Relaxed structures: Ba2CuO3

Films of Ba2CuO3 with (010) faces were cut to different thicknesses. Each has the bulk's composition, and bare surfaces. Indices refer to the conventional cell of the ordered crystal (Immm). The in-plane lattice was held at the bulk's, and all atoms relaxed.

The (010) surface of Ba2CuO3 (Immm), 4.1 Å film, relaxed in PBEsol (Quantum ESPRESSO):
12
Lattice="12.9557 0 0 0 3.784 0 0 0 15.0512" pbc="T T F"
O 6.478 1.892 5.996
Ba 4.469 0 6.341
Ba 8.487 0 6.341
O 1.856 0 6.985
O 11.1 0 6.985
Cu 0 0 7.115
Cu 6.478 1.892 7.936
O 4.622 1.892 8.067
O 8.334 1.892 8.067
Ba 2.009 1.892 8.71
Ba 10.947 1.892 8.71
O 0 0 9.055

The (010) surface of Ba2CuO3 (Immm), 6.2 Å film, relaxed in PBEsol (Quantum ESPRESSO):
18
Lattice="12.9557 0 0 0 3.784 0 0 0 17.1024" pbc="T T F"
Cu 0 0 6.627
O 1.873 0 6.588
Ba 4.468 0 6.577
Ba 8.488 0 6.577
O 11.082 0 6.588
O 6.478 1.892 6.567
O 0 0 8.551
Ba 1.82 1.892 8.551
O 4.491 1.892 8.551
Cu 6.478 1.892 8.551
O 8.465 1.892 8.551
Ba 11.135 1.892 8.551
Cu 0 0 10.476
O 1.873 0 10.514
Ba 4.468 0 10.525
Ba 8.488 0 10.525
O 11.082 0 10.514
O 6.478 1.892 10.535

The (010) surface of Ba2CuO3 (Immm), 8.2 Å film, relaxed in PBEsol (Quantum ESPRESSO):
24
Lattice="12.9557 0 0 0 3.784 0 0 0 19.1537" pbc="T T F"
O 6.478 1.892 6.304
Ba 4.441 0 6.412
Ba 8.514 0 6.412
Cu 0 0 6.826
O 1.864 0 6.816
O 11.092 0 6.816
O 4.564 1.892 8.235
Cu 6.478 1.892 8.227
O 8.392 1.892 8.235
Ba 1.862 1.892 8.619
Ba 11.093 1.892 8.619
O 0 0 9.056
O 6.478 1.892 10.098
Ba 4.616 0 10.535
Ba 8.34 0 10.535
Cu 0 0 10.926
O 1.914 0 10.919
O 11.041 0 10.919
O 4.614 1.892 12.337
Cu 6.478 1.892 12.327
O 8.341 1.892 12.337
Ba 2.036 1.892 12.741
Ba 10.919 1.892 12.741
O 0 0 12.849
